Crystal record: CrNi4 (I4/m)

This crystal was modelled from WNi4 (I4/m) by replacing W by Nb, then replacing Nb by Cr.

Method
Structure relaxed by PBEsol in the program VASP. Relaxed separately: the machine-learned potential SevenNet-0.

Computing times, on virtual CPUs of a shared server
Method | k-points | One run
PBEsol (VASP) | 11×11×11 | 2 min on 1 CPU
r2SCAN (VASP) | 11×11×11 | 3.9 min on 6 CPUs
SevenNet-0 | n/a | under 1 s on 1 CPU
One run is the wall time to compute the 5-atom cell from scratch, at fixed geometry with those k-points, plus any analysis of its bands, orbitals and charges, which differs between methods.

The density of states is a broadened average over interpolated bands, and can be 20% or more from the value at the Fermi level itself. The properties listed below are for a state with no moment on Cr or Ni.

Properties
Property | Method and value
Formation energy (eV/atom) | PBEsol gives −0.026, SevenNet-0 gives −0.070
Volume per atom (Å³) | PBEsol gives 10.41, SevenNet-0 gives 10.87
Bulk modulus (GPa) | SevenNet-0 gives 191
Density of states at E_F (states/eV per atom) | PBEsol gives 1.23
Highest phonon at Γ (cm⁻¹) | PBEsol gives 290, SevenNet-0 gives 277

It has no band gap in PBEsol, and the states at the Fermi level are mainly Ni d and Cr d.

Stability
At 0 K, PBEsol finds no imaginary vibration at the zone centre.

Structure
The crystal is tetragonal (I4/m). Its primitive cell in POSCAR format:
CrNi4
1.0
-2.7525 2.7525 1.7168
2.7525 -2.7525 1.7168
2.7525 2.7525 -1.7168
Ni Cr
4 1
Direct
0.399 0.7972 0.1962
0.2028 0.399 0.6017
0.7972 0.601 0.3983
0.601 0.2028 0.8038
0 0 0